Relaxed structures: Sr2BiNbO6

Hydrostatic pressure was applied to Sr2BiNbO6. The atoms and the lattice relaxed at each pressure.

Sr2BiNbO6 (I4/m), at 2.5 GPa, relaxed in PBEsol (VASP):
{"group": "I4/m", "cell": {"a": 5.801, "c": 8.523}, "sites": [["Bi", "2b", 0, 0, 0.5], ["Nb", "2a", 0, 0, 0], ["O", "4e", 0, 0, 0.2323], ["O", "8h", 0.1526, 0.305, 0], ["Sr", "4d", 0, 0.5, 0.25]]}

Sr2BiNbO6 (I4/m), at 5 GPa, relaxed in PBEsol (VASP):
{"group": "I4/m", "cell": {"a": 5.761, "c": 8.495}, "sites": [["Bi", "2b", 0, 0, 0.5], ["Nb", "2a", 0, 0, 0], ["O", "4e", 0, 0, 0.2326], ["O", "8h", 0.1514, 0.3068, 0], ["Sr", "4d", 0, 0.5, 0.25]]}

Sr2BiNbO6 (I4/m), at 7.5 GPa, relaxed in PBEsol (VASP):
{"group": "I4/m", "cell": {"a": 5.724, "c": 8.469}, "sites": [["Bi", "2b", 0, 0, 0.5], ["Nb", "2a", 0, 0, 0], ["O", "4e", 0, 0, 0.2328], ["O", "8h", 0.1503, 0.3085, 0], ["Sr", "4d", 0, 0.5, 0.25]]}
